Relaxed structures: B4P2AsSb

One point defect at a time was put into B4P2AsSb: B vacancy (next to 2 As and 2 P); Sb-on-B antisite (next to 2 P and 2 Sb); P interstitial. The perfect cell has 32 atoms. Its lattice was held, and the atoms relaxed.

A neutral B vacancy (next to 2 As and 2 P) in B4P2AsSb (P-4m2), 32-atom cell, relaxed in r2SCAN:
{"group": "Imm2", "cell": {"a": 6.737, "b": 6.737, "c": 19.211}, "sites": [["As", "4d", 0, 0.2516, 0.001], ["As", "4d", 0, 0.252, 0.4985], ["B", "2a", 0, 0, 0.1766], ["B", "2a", 0, 0, 0.4372], ["B", "2a", 0, 0, 0.6763], ["B", "2a", 0, 0, 0.94], ["B", "2b", 0, 0.5, 0.1767], ["B", "2b", 0, 0.5, 0.6733], ["B", "2b", 0, 0.5, 0.9379], ["B", "8e", 0.2465, 0.2496, 0.8252], ["B", "8e", 0.2484, 0.249, 0.5625], ["P", "4c", 0.2262, 0, 0.8774], ["P", "4c", 0.2487, 0.5, 0.8808], ["P", "4c", 0.2496, 0, 0.1194], ["P", "4c", 0.2499, 0.5, 0.1206], ["Sb", "4d", 0, 0.251, 0.2511], ["Sb", "4d", 0, 0.2534, 0.7484]]}

A neutral B vacancy (next to 2 As and 2 P) in B4P2AsSb (P-4m2), 32-atom cell, relaxed in PBEsol:
{"group": "Imm2", "cell": {"a": 6.709, "b": 6.709, "c": 19.123}, "sites": [["As", "4d", 0, 0.2453, 0.4976], ["As", "4d", 0, 0.2484, 0.001], ["B", "2a", 0, 0, 0.1761], ["B", "2a", 0, 0, 0.6733], ["B", "2a", 0, 0, 0.9378], ["B", "2b", 0, 0.5, 0.1762], ["B", "2b", 0, 0.5, 0.437], ["B", "2b", 0, 0.5, 0.676], ["B", "2b", 0, 0.5, 0.9399], ["B", "8e", 0.2472, 0.2508, 0.8256], ["B", "8e", 0.2481, 0.2506, 0.5624], ["P", "4c", 0.2298, 0.5, 0.8786], ["P", "4c", 0.2488, 0, 0.8808], ["P", "4c", 0.2495, 0.5, 0.6202], ["P", "4c", 0.2497, 0.5, 0.1193], ["Sb", "4d", 0, 0.2471, 0.7487], ["Sb", "4d", 0, 0.249, 0.251]]}

A neutral Sb-on-B antisite (next to 2 P and 2 Sb) in B4P2AsSb (P-4m2), 32-atom cell, relaxed in r2SCAN:
32
Lattice="0 6.7371 0 -6.7371 0 0 3.3685 3.3685 9.6054" pbc="T T T"
As 0 0.081 0.109
As 0 3.287 0.109
B -3.369 5.053 1.114
B -3.369 1.684 1.171
B 0 5.053 1.205
B 0 1.684 1.335
P -5.005 5.053 2.224
P -1.732 5.053 2.224
P -5.017 1.684 2.304
P -1.72 1.684 2.304
B -4.982 3.394 3.305
B -1.755 3.394 3.305
B -4.982 6.712 3.305
B -1.755 6.712 3.305
Sb 0 3.522 4.574
Sb 0 6.584 4.574
Sb -3.369 3.383 4.791
Sb -3.369 6.723 4.791
B -3.369 8.421 6.144
B -3.369 5.053 6.209
B 0 5.053 6.191
Sb 0 8.421 6.414
P -1.7 5.053 7.274
P 1.7 5.053 7.274
P -2.171 8.421 7.613
P 2.171 8.421 7.613
B -1.75 3.436 8.449
B 1.75 3.436 8.449
B -1.75 6.669 8.449
B 1.75 6.669 8.449
As 0 3.377 9.556
As 0 6.729 9.556

A neutral Sb-on-B antisite (next to 2 P and 2 Sb) in B4P2AsSb (P-4m2), 32-atom cell, relaxed in PBEsol:
32
Lattice="0 6.7089 0 -6.7089 0 0 3.3545 3.3545 9.5616" pbc="T T T"
As 0 0.083 0.11
As 0 3.272 0.11
B -3.354 5.032 1.106
B -3.354 1.677 1.163
B 0 5.032 1.198
B 0 1.677 1.339
P -4.983 5.032 2.211
P -1.726 5.032 2.211
P -4.991 1.677 2.293
P -1.718 1.677 2.293
B -4.955 3.378 3.284
B -1.754 3.378 3.284
B -4.955 6.685 3.284
B -1.754 6.685 3.284
Sb 0 3.513 4.541
Sb 0 6.551 4.541
Sb -3.354 3.37 4.775
Sb -3.354 6.694 4.775
B -3.354 8.386 6.128
B -3.354 5.032 6.189
B 0 5.032 6.163
Sb 0 8.386 6.4
P -1.691 5.032 7.239
P 1.691 5.032 7.239
P -2.145 8.386 7.586
P 2.145 8.386 7.586
B -1.74 3.427 8.408
B 1.74 3.427 8.408
B -1.74 6.637 8.408
B 1.74 6.637 8.408
As 0 3.364 9.512
As 0 6.7 9.512

A neutral P interstitial in B4P2AsSb (P-4m2), 32-atom cell, spin-polarized, relaxed in r2SCAN:
33
Lattice="0 6.7371 0 -6.7371 0 0 3.3685 3.3685 9.6054" pbc="T T T"
As -6.698 6.727 0.102
B -3.308 1.772 1.036
B -3.307 4.999 1.095
B 0.056 1.718 1.188
B 0.058 4.999 1.192
P -4.893 1.744 2.156
P -1.719 1.755 2.154
P -4.944 4.984 2.204
P -1.665 4.985 2.204
B -4.907 6.711 3.109
B -1.664 6.73 3.076
B -4.95 3.356 3.322
B -1.661 3.36 3.331
P 0.099 7.271 3.535
Sb 0.065 3.245 4.715
Sb -3.311 3.363 4.768
Sb -3.284 6.728 4.781
Sb -0.203 6.661 5.686
B -3.315 5.008 6.212
B -3.32 8.446 6.207
B 0.067 4.737 6.412
B 0.044 8.6 6.481
P 1.791 4.966 7.342
P -1.69 4.938 7.37
P -1.703 8.5 7.381
P 1.792 8.47 7.35
B -1.661 6.73 8.344
B 1.766 6.727 8.335
B -1.716 3.356 8.512
B 1.802 3.354 8.476
As 0.057 6.76 9.452
As 0.054 3.369 9.582
As -3.315 6.725 9.559

A neutral P interstitial in B4P2AsSb (P-4m2), 32-atom cell, spin-polarized, relaxed in PBEsol (doubtful):
33
Lattice="0 6.7089 0 -6.7089 0 0 3.3545 3.3545 9.5616" pbc="T T T"
As 0.035 6.698 0.118
B -3.29 1.763 1.024
B -3.29 4.976 1.088
B 0.06 1.709 1.202
B 0.059 4.972 1.195
P -4.863 1.739 2.146
P -1.713 1.749 2.147
P -4.92 4.957 2.192
P -1.659 4.957 2.196
B -4.876 6.677 3.095
B -1.661 6.696 3.073
B -4.923 3.339 3.303
B -1.655 3.343 3.313
P 0.105 7.254 3.502
Sb 0.068 3.24 4.684
Sb -3.295 3.349 4.748
Sb -3.275 6.698 4.771
Sb -0.238 6.64 5.668
B -3.3 4.983 6.19
B -3.306 8.415 6.183
B 0.065 4.708 6.385
B 0.044 8.587 6.448
P -1.686 4.912 7.339
P 1.784 4.946 7.304
P 1.787 8.439 7.311
P -1.701 8.47 7.348
B -1.651 6.7 8.287
B 1.76 6.699 8.283
B 1.796 3.342 8.441
B -1.714 3.34 8.48
As 0.059 6.734 9.396
As 0.053 3.353 9.537
As -3.299 6.693 9.513
